Crystal record: Ge2Sn7C (R3m)

This crystal was built from Ge2Si7C (R3m; itself made from Si by substitution) by replacing Si by Sn.

How was it computed?
The geometry is from r2SCAN (500 eV cutoff) under symmetry constraints. Values from the hybrid HSE06 and the machine-learned potential PET-OMat-S follow a separate relaxation.

Computing times, on virtual CPUs of a shared AMD EPYC server
Method | k-points | One run
r2SCAN | 8×8×8 | 3.7 min on 1 CPU
HSE06 | 8×8×8 | 95 s on 16 CPUs
HSEsol | 8×8×8 | 3.2 min on 16 CPUs
PET-OMat-S | n/a | under 1 s on 1 CPU
One run is the wall time to compute the 10-atom cell from scratch, at fixed geometry with those k-points, plus any analysis of its bands, orbitals and charges, which differs between methods.

The formation energy's elemental references include diamond-cubic C. HSE06 tends to make a metal's bands too wide and its moments too large, so a GGA is often nearer to measurement. The density of states is a broadened average over interpolated bands, and can be 20% or more from the value at the Fermi level itself.

Where are the atoms?
{"space_group": "R3m (No. 160, hexagonal axes)", "abc_angstrom": [4.312, 4.312, 53.61], "angles": [90, 90, 120], "sites": [["C", "3a", 0, 0, 0.3467], ["Sn", "3a", 0, 0, 0.3057], ["Sn", "3a", 0, 0, 0.5508], ["Sn", "3a", 0, 0, 0.9063], ["Sn", "3a", 0, 0, 0.1514], ["Sn", "3a", 0, 0, 0.7434], ["Sn", "3a", 0, 0, 0.0986], ["Sn", "3a", 0, 0, 0.6901], ["Ge", "3a", 0, 0, 0.9552], ["Ge", "3a", 0, 0, 0.5017]]}

What does the calculation predict?
Property | Method and value
Formation energy (eV/atom) | r2SCAN gives 0.372, HSE06 gives 0.407, PET-OMat-S gives 0.359
Volume per atom (Å³) | r2SCAN gives 28.78, HSE06 gives 28.62, PET-OMat-S gives 29.88
Bulk modulus (GPa) | PET-OMat-S gives 43
Density of states at E_F (states/eV per atom) | r2SCAN gives 0.17, HSE06 gives 0.11

It has no band gap in r2SCAN. It has none in HSE06 or HSEsol either.

What is known of its stability?
At 0 K, r2SCAN finds no imaginary vibration at the zone centre, though PET-OMat-S finds a vibration that is very soft or unstable. In r2SCAN it is unstable against its elements.